CdZn2TeSe2 (P3m1)

CdZn2TeSe2 was built from MgZn2O3 (P3m1; itself made from ZnO by substitution) by replacing Mg by Cd, then replacing O by Se, then replacing 33.3% of the Se by Te in an ordered pattern.

How was it computed?
Structure relaxed by PBE in the program VASP. Also run on that structure: the hybrid HSE06@PBE (GPAW). Relaxed separately: the machine-learned potential PET-OMat-S+D3(BJ).

Computing times, on virtual CPUs of a shared server
Method | k-points | One run
PBE (VASP) | 8×8×3 | not given
TASK (GPAW) | 8×8×3 | 3.3 min on 2 CPUs
HSE06@PBE (GPAW) | 4×4×2 | 84 s on 2 CPUs
PET-OMat-S+D3(BJ) | n/a | under 1 s on 1 CPU
One run is the wall time to compute the 6-atom cell from scratch, at fixed geometry with those k-points, plus any analysis of its bands, orbitals and charges, which differs between methods.

Spin-orbit coupling is left out of the properties listed below, though the crystal holds Te.

Where are the atoms?
The crystal is trigonal, P3m1 (No. 156), with a = 4.273 Å, c = 10.486 Å. Its sites are Te 1c (2/3, 1/3, 0.9157); Se 1b (1/3, 2/3, 0.5912), 1a (0, 0, 0.2412); Cd 1b (1/3, 2/3, 0.3354); Zn 1a (0, 0, 0.0053), 1c (2/3, 1/3, 0.6612).

What does the calculation predict?
Property | Method and value
Band gap (eV) | PBE gives 0.40, HSE06@PBE gives 1.16
Formation energy (eV/atom) | PBE gives −0.575, PET-OMat-S+D3(BJ) gives −0.509
Volume per atom (Å³) | PBE gives 27.63, PET-OMat-S+D3(BJ) gives 26.51
Bulk modulus (GPa) | PET-OMat-S+D3(BJ) gives 53
Harmonic-mean electron mass (m_e) | PBE gives 0.065
Harmonic-mean hole mass (m_e) | PBE gives 0.16

In PBE the gap is direct; the valence edge is mainly Te p; the conduction edge is mainly Zn s and Se s. TASK in the program GPAW disagrees on the band gap, giving 1.71 eV.

What is known of its stability?
At 0 K, PET-OMat-S+D3(BJ) finds no imaginary vibration in a supercell of 24 atoms. Its PBE energy of mixing from CdZn2Se3 and CdZn2Te3 in the P3m1 structure is +12 meV/atom.